Relaxed structures: Sc2IrPtIn4

One point defect at a time was put into Sc2IrPtIn4: Sc vacancy (next to 2 Pt); Ir-on-In antisite (12-fold site). The perfect cell has 24 atoms. Its lattice was held, and the atoms relaxed.

A neutral Sc vacancy (next to 2 Pt) in Sc2IrPtIn4 (Amm2), 24-atom cell, relaxed in r2SCAN (VASP):
{"group": "Amm2", "cell": {"a": 8.506, "b": 11.407, "c": 10.202}, "sites": [["In", "4c", 0.2013, 0, 0.3056], ["In", "4c", 0.3037, 0, 0.5795], ["In", "8f", 0.2053, 0.1742, 0.7835], ["In", "8f", 0.2947, 0.15, 0.0596], ["Ir", "2a", 0, 0, 0.6954], ["Ir", "4d", 0, 0.1556, 0.1866], ["Pt", "2b", 0.5, 0, 0.1884], ["Pt", "4e", 0.5, 0.1824, 0.6462], ["Sc", "2a", 0, 0, 0.9868], ["Sc", "4d", 0, 0.1679, 0.5099], ["Sc", "4e", 0.5, 0.1737, 0.3684]]}

A neutral Sc vacancy (next to 2 Pt) in Sc2IrPtIn4 (Amm2), 24-atom cell, relaxed in PBEsol (VASP):
{"group": "Amm2", "cell": {"a": 8.469, "b": 11.161, "c": 10.203}, "sites": [["In", "4c", 0.2053, 0, 0.3095], ["In", "4c", 0.304, 0, 0.5815], ["In", "8f", 0.204, 0.1783, 0.7827], ["In", "8f", 0.2931, 0.148, 0.0572], ["Ir", "2a", 0, 0, 0.6936], ["Ir", "4d", 0, 0.1495, 0.1845], ["Pt", "2b", 0.5, 0, 0.1889], ["Pt", "4e", 0.5, 0.1853, 0.6504], ["Sc", "2a", 0, 0, 0.9787], ["Sc", "4d", 0, 0.169, 0.5088], ["Sc", "4e", 0.5, 0.1727, 0.3726]]}

A neutral Ir-on-In antisite (12-fold site) in Sc2IrPtIn4 (Amm2), 24-atom cell, relaxed in r2SCAN (VASP):
24
Lattice="0 5.7037 -5.1011 0 5.7037 5.1011 8.5056 0 0" pbc="T T T"
Sc 4.298 5.704 -3.768
In 1.719 3.948 -3.024
In 6.738 3.878 -2.991
In 1.719 7.459 -3.024
In 6.738 7.529 -2.991
Ir 8.467 5.704 -1.892
Pt 4.224 3.82 -1.697
Pt 4.224 7.588 -1.697
In 2.466 1.813 -0.83
In 2.466 9.594 -0.83
In 6.034 2.039 -0.681
In 2.51 5.704 -0.662
In 6.034 9.368 -0.681
In 5.999 5.704 -0.57
Sc 0.241 3.976 0.262
Sc 0.241 7.432 0.262
Sc 3.913 3.928 1.426
Sc 3.913 7.48 1.426
Ir 1.831 5.704 1.961
In 6.9 5.704 2.223
Ir 8.485 3.61 3.154
Ir 8.485 7.797 3.154
Pt 4.388 5.704 3.522
Sc 0.034 5.704 4.862

A neutral Ir-on-In antisite (12-fold site) in Sc2IrPtIn4 (Amm2), 24-atom cell, relaxed in PBEsol (VASP):
24
Lattice="0 5.5805 -5.1017 0 5.5805 5.1017 8.4685 0 0" pbc="T T T"
Sc 4.257 5.581 -3.91
In 1.744 3.928 -3.068
In 6.681 3.869 -3.055
In 1.744 7.233 -3.068
In 6.681 7.292 -3.055
Ir 8.447 2.165 -1.941
Ir 8.437 5.581 -1.851
Ir 8.447 8.996 -1.941
Pt 4.206 3.854 -1.73
Pt 4.206 7.307 -1.73
In 2.468 1.854 -0.855
In 2.468 9.307 -0.855
In 5.995 2.059 -0.711
In 5.995 9.102 -0.711
In 2.448 5.581 -0.547
In 6.014 5.581 -0.492
Sc 0.209 3.871 0.346
Sc 0.209 7.29 0.346
Sc 3.934 3.794 1.445
Sc 3.934 7.367 1.445
Ir 1.76 5.581 2.082
In 6.901 5.581 2.279
Pt 4.35 5.581 3.47
Sc 0.09 5.581 4.816
